Relaxed structures: Mg3SSe2

The amount of Sb in Mg3SSe2 was varied, by putting it in place of one Se atom in cells of 30 and 12 atoms. In each cell the atoms and the lattice relaxed.

Mg3SSe2 (I-4m2), relaxed in r2SCAN (VASP):
{"group": "I-4m2", "cell": {"a": 4.135, "c": 17.488}, "sites": [["Mg", "2b", 0, 0, 0.5], ["Mg", "4e", 0, 0, 0.1726], ["S", "2c", 0, 0.5, 0.25], ["Se", "4f", 0, 0.5, 0.5865]]}

Sb substituting for Se in Mg3SSe2 (I-4m2), 10% Sb, spin-polarized, relaxed in r2SCAN (VASP):
30
Lattice="-8.3748 4.1173 0 4.1645 8.1887 0 2.1051 -6.153 -8.8943" pbc="T T T"
Mg -4.158 -0.032 -8.689
Mg 4.158 0.032 -8.689
Se 2.044 -4.086 -7.356
Se -2.044 4.086 -7.356
Se 2.082 4.094 -7.366
Se -2.032 -0.035 -7.311
Se 2.032 0.035 -7.311
Mg -2.105 6.153 -5.864
Mg -2.047 -2.084 -5.771
Mg 2.111 -2.033 -5.82
Mg -2.111 2.033 -5.82
Mg 2.047 2.084 -5.771
S 0.063 -2.027 -4.461
S -0.063 2.027 -4.461
S -4.187 2.059 -4.458
S -4.17 6.105 -4.529
S -0.04 6.201 -4.529
Mg -0.198 4.14 -3.177
Mg -4.013 8.166 -3.177
Mg -4.244 4.116 -3.071
Mg 0.033 8.19 -3.071
Mg 0 0 -3.042
Sb 2.082 4.094 -1.686
Se -2.196 4.099 -1.552
Se -2.015 8.207 -1.552
Se -6.302 4.181 -1.519
Se 2.092 8.125 -1.519
Mg -2.117 2.044 -0.016
Mg -2.105 6.153 -0.009
Mg -2.093 10.262 -0.016

Sb substituting for Se in Mg3SSe2 (I-4m2), 10% Sb, spin-polarized, relaxed in PBE (VASP):
30
Lattice="-8.4427 4.152 0 4.1944 8.25 0 2.1242 -6.201 -8.9724" pbc="T T T"
Mg -4.187 -0.023 -8.765
Mg 4.187 0.023 -8.765
Se 2.064 -4.118 -7.42
Se -2.046 -0.034 -7.373
Se 2.046 0.034 -7.373
Se -2.064 4.118 -7.42
Se 2.097 4.125 -7.431
Mg 2.127 -2.051 -5.865
Mg -2.127 2.051 -5.865
Mg -2.124 6.201 -5.912
Mg -2.063 -2.1 -5.819
Mg 2.063 2.1 -5.819
S -4.206 6.154 -4.569
S -0.042 6.248 -4.569
S 0.062 -2.044 -4.499
S -0.062 2.044 -4.499
S -4.221 2.076 -4.497
Mg -0.193 4.174 -3.204
Mg -4.056 8.228 -3.204
Mg 0 0 -3.075
Mg -4.275 4.149 -3.103
Mg 0.027 8.253 -3.103
Sb 2.097 4.125 -1.699
Se -2.211 4.129 -1.567
Se -2.037 8.273 -1.567
Se -6.352 4.221 -1.537
Se 2.104 8.181 -1.537
Mg -2.134 2.057 -0.017
Mg -2.124 6.201 -0.012
Mg -2.115 10.345 -0.017

Sb substituting for Se in Mg3SSe2 (I-4m2), 25% Sb, relaxed in r2SCAN (VASP):
12
Lattice="-4.0845 4.0894 0 -4.0917 -4.0964 0 2.0458 2.0482 9.3576" pbc="T T T"
Mg -2.061 -1.958 0.148
Mg -2.027 1.955 0.148
Se -4.09 -2.05 1.714
Se -4.086 2.043 1.667
Mg -4.11 0.023 3.221
Mg -4.062 4.063 3.221
S -6.132 -0.005 4.619
S -2.044 -0.002 4.582
Mg -2.116 -2.037 5.986
Mg -1.972 2.033 5.986
Se 0.002 2.046 7.739
Sb -4.086 2.043 7.758

Sb substituting for Se in Mg3SSe2 (I-4m2), 25% Sb, relaxed in PBE (VASP):
12
Lattice="-4.1186 4.1233 0 -4.1236 -4.128 0 2.0618 2.064 9.4319" pbc="T T T"
Mg -2.077 -1.975 0.147
Mg -2.044 1.973 0.147
Se -4.122 -2.065 1.727
Se -4.12 2.06 1.681
Mg -4.144 0.024 3.251
Mg -4.096 4.097 3.251
S -2.061 -0.001 4.619
S -6.182 -0.004 4.657
Mg -2.125 -2.053 6.032
Mg -1.996 2.05 6.032
Sb -4.12 2.06 7.82
Se 0.001 2.063 7.796
